Relaxed structures: YCo2P2

Films of YCo2P2 with (100) faces were cut to different thicknesses. Each has the bulk's composition, and bare surfaces. Indices refer to the conventional cell of the ordered crystal (P4/nmm). The in-plane lattice was held at the bulk's, and all atoms relaxed.

The (100) surface of YCo2P2 (P4/nmm), 3.9 Å film, spin-polarized, relaxed in r2SCAN:
10
Lattice="3.9135 0 0 0 8.9757 0 0 0 14.9293" pbc="T T F"
P 0 4.541 6.032
Y 1.957 2.467 6.407
P 1.957 7.483 6.682
Co 1.957 5.215 6.863
Co 0 8.674 6.882
Co 1.957 0.301 8.047
Co 0 3.761 8.066
P 0 1.492 8.247
Y 0 6.509 8.522
P 1.957 4.435 8.897

The (100) surface of YCo2P2 (P4/nmm), 3.9 Å film, spin-polarized, relaxed in PBEsol:
10
Lattice="3.8558 0 0 0 9.0054 0 0 0 14.9293" pbc="T T F"
P 0 4.585 6.038
Y 1.928 2.428 6.454
P 1.928 7.569 6.663
Co 1.928 5.246 6.877
Co 0 8.71 6.854
Co 1.928 0.295 8.075
Co 0 3.759 8.052
P 0 1.436 8.267
Y 0 6.577 8.475
P 1.928 4.42 8.891

The (100) surface of YCo2P2 (P4/nmm), 5.8 Å film, spin-polarized, relaxed in r2SCAN:
15
Lattice="3.9135 0 0 0 8.9757 0 0 0 16.8586" pbc="T T F"
P 0 4.349 6.189
Co 1.957 5.553 6.365
Y 1.957 2.335 6.524
P 1.957 7.897 6.501
Co 0 8.846 6.792
Co 1.957 0.045 8.429
P 0 1.295 8.429
Co 0 3.531 8.429
P 1.957 4.553 8.429
Y 0 6.538 8.429
Co 0 8.846 10.067
Y 1.957 2.335 10.335
P 1.957 7.897 10.357
Co 1.957 5.553 10.494
P 0 4.349 10.67

The (100) surface of YCo2P2 (P4/nmm), 5.8 Å film, spin-polarized, relaxed in PBEsol:
15
Lattice="3.8558 0 0 0 9.0054 0 0 0 16.8586" pbc="T T F"
P 0 4.442 6.276
Y 1.928 2.333 6.536
Co 1.928 5.516 6.494
P 1.928 7.881 6.535
Co 0 8.898 6.779
Co 1.928 0.063 8.429
P 0 1.291 8.429
Co 0 3.517 8.429
P 1.928 4.518 8.429
Y 0 6.636 8.429
Co 0 8.898 10.08
Y 1.928 2.333 10.323
P 1.928 7.881 10.324
Co 1.928 5.516 10.364
P 0 4.442 10.583

The (100) surface of YCo2P2 (P4/nmm), 7.7 Å film, spin-polarized, relaxed in r2SCAN:
20
Lattice="3.9135 0 0 0 8.9757 0 0 0 18.7879" pbc="T T F"
P 0 4.415 6.198
Co 1.957 5.48 6.414
Y 1.957 2.259 6.539
P 1.957 7.937 6.525
Co 0 8.874 6.827
Co 0 3.505 8.379
P 1.957 4.505 8.36
Y 0 6.599 8.368
Co 1.957 0.024 8.502
P 0 1.27 8.495
P 1.957 7.706 10.293
Co 0 8.951 10.286
Y 1.957 2.377 10.42
P 0 4.471 10.428
Co 1.957 5.471 10.408
Co 1.957 0.101 11.961
Y 0 6.716 12.249
P 0 1.038 12.263
Co 0 3.496 12.374
P 1.957 4.561 12.589

The (100) surface of YCo2P2 (P4/nmm), 7.7 Å film, spin-polarized, relaxed in PBEsol:
20
Lattice="3.8558 0 0 0 9.0054 0 0 0 18.7879" pbc="T T F"
P 0 4.442 6.262
Co 1.928 5.526 6.443
P 1.928 7.93 6.545
Y 1.928 2.274 6.573
Co 0 8.905 6.828
Co 0 3.498 8.391
P 1.928 4.523 8.374
Y 0 6.63 8.377
Co 1.928 0.024 8.502
P 0 1.269 8.5
P 1.928 7.736 10.287
Co 0 8.982 10.286
Y 1.928 2.376 10.411
P 0 4.483 10.413
Co 1.928 5.507 10.396
Co 1.928 0.1 11.96
P 0 1.075 12.243
Y 0 6.732 12.215
Co 0 3.48 12.345
P 1.928 4.563 12.526
